Computed properties of Sr2MgAg4Ga3 (P-4m2)

The starting structure is a calculated one from the Alexandria database (agm004529876).

How was it computed?
The geometry is from r2SCAN (VASP, 450 eV cutoff) under symmetry constraints. Values from PBEsol (GPAW) and the machine-learned potential PET-OMAD-S follow a separate relaxation.

Computing times, on virtual CPUs of a shared Intel Xeon server
Method | k-points | One run
r2SCAN (VASP) | 8×8×3 | not given
PBEsol (GPAW) | 8×8×3 | 3.3 min on 2 CPUs
SCAN (VASP) | 8×8×3 | not given
MS0 (VASP) | 8×8×3 | not given
PET-OMAD-S | n/a | under 1 s on 1 CPU
One run is the wall time to compute the 10-atom cell from scratch, at fixed geometry with those k-points, plus any analysis of its bands, orbitals and charges, which differs between methods.

Optical values are for the mean permittivity over polarisations, from direct transitions, broadened by 0.1 eV or more, and lack excitons, local fields and phonons. They have a k-mesh of their own (12×12×4), which can leave them a few per cent off. Free electrons have Gaussian fillings of 0.2 eV here, and an assumed damping of 0.1 eV. In tests on known metals, the reflectance of orange or red light was typically 5 points off, but up to 30 in coloured ones such as copper and gold. In tests on known crystals, the index and extinction at 193 nm were typically 0.1 off, and at times 0.6. The density of states is a broadened average over interpolated bands, and can be 20% or more from the value at the Fermi level itself.

What does the calculation predict?
Property | r2SCAN | PBEsol | PET-OMAD-S
Formation energy (eV/atom) | −0.309 | −0.321 | −0.314
Volume per atom (Å³) | 22.40 | 21.83 | 21.75
Reflectance at 589 nm (%) | 71.0 | 73.9 | n/a
Refractive index at 589 nm | 1.39 | 1.25 | n/a
Extinction coefficient at 193 nm | 1.65 | 1.66 | n/a
Bulk modulus (GPa) | n/a | n/a | 56
Density of states at E_F (states/eV per atom) | 0.50 | 0.51 | n/a

It has no band gap in r2SCAN.

What is known of its stability?
At 0 K, PET-OMAD-S finds no imaginary vibration in a supercell of 40 atoms.

Where are the atoms?
{"space_group": "P-4m2 (No. 115)", "abc_angstrom": [4.468, 4.468, 11.221], "angles": [90, 90, 90], "sites": [["Mg", "1a", 0, 0, 0], ["Ga", "1b", 0.5, 0.5, 0], ["Ga", "2g", 0.5, 0, 0.3744], ["Sr", "2g", 0, 0.5, 0.2608], ["Ag", "1c", 0.5, 0.5, 0.5], ["Ag", "1d", 0, 0, 0.5], ["Ag", "2g", 0.5, 0, 0.1405]]}